Crystal record: VPtGa (F-43m)

This crystal was modelled from NbPtGa (F-43m) by replacing Nb by V.

How was it computed?
r2SCAN: meta-GGA DFT (our DFT code), gave the structure
HSE06: hybrid DFT (VASP), at the r2SCAN geometry

Computing times, on virtual CPUs of a shared AMD EPYC server
Method | k-points | One run
r2SCAN (our DFT code) | 8×8×8 | 14 s on 1 CPU
SCAN (GPAW) | 8×8×8 | not given
TPSSh (VASP) | 5×5×5 | not given
HSE06 (VASP) | 5×5×5 | not given
RPA@r2SCAN (VASP) | n/a | not given
PBEsol+DMFT (w2dynamics) | 18×18×18 | not given
One run is the wall time to compute the 3-atom cell from scratch, at fixed geometry with those k-points, plus any analysis of its bands, orbitals and charges, which differs between methods. The RPA's time for a cell covers about twenty starts of its program, on the primitive cell and several k-meshes, which count as one run. DMFT's k-points and times are for primitive cells, which can have fewer atoms, and one run covers its bands and all the iterations of its loop.

Spin-orbit coupling is left out of the properties listed below, though the crystal holds Pt. For the thermal conductivity, force constants were fitted to randomly displaced supercells, with k-meshes of their own, for the phonons' Boltzmann equation with three-phonon, four-phonon and isotope scattering. The crystal is perfect, ordered and at its 0 K volume, and conduction and scattering by electrons are left out. With r2SCAN or PBEsol, half of about 90 measured crystals came within a fifth and nine in ten within a factor of 2, not counting the softest and most anharmonic, for which no value is given. A learned potential lacks long-range dipole forces, and is typically 10 to 25% from DFT.

Where are the atoms?
data_VPtGa
_symmetry_space_group_name_H-M 'F-43m'
_symmetry_Int_Tables_number 216
_cell_length_a 5.846
_cell_length_b 5.846
_cell_length_c 5.846
_cell_angle_alpha 90
_cell_angle_beta 90
_cell_angle_gamma 90
loop_
_atom_site_label
_atom_site_fract_x
_atom_site_fract_y
_atom_site_fract_z
Ga1 0 0 0.5
V1 0 0 0
Pt1 0.25 0.25 0.25

What does the calculation predict?
Band gap (eV): r2SCAN gives 0.45, HSE06 gives 1.16
Formation energy (eV/atom): r2SCAN gives −0.541
Volume per atom (Å³): r2SCAN gives 16.65
Mean lattice thermal conductivity at 300 K (W/(m K)): r2SCAN gives 25.5

In r2SCAN the gap is indirect; the valence edge is mainly Ga p; the conduction edge is mainly V d. SCAN in the program GPAW disagrees on the formation energy, giving −0.754 eV/atom. Dynamical mean-field theory (PBEsol+DMFT in w2dynamics; U = 4.9 eV and J = 0.64 eV on V d) describes the paramagnet at 600 K. Such results depend on U and J, and a gap is typically 0.6 eV off. The paramagnet is an insulator, whose states are 62% V d just below the gap and 85% just above. It has a gap of about 0.2 eV and no large unscreened d moment.

What is known of its stability?
At 0 K, r2SCAN finds no imaginary vibration at the zone centre. The RPA's numerical error is about 5 meV per atom in a crystal with a clear gap and 15 in one without, or at times three times that, so it doesn't resolve smaller differences. In RPA@r2SCAN (VASP), at the r2SCAN geometry, this crystal's formation energy from the elements is −0.485 eV/atom.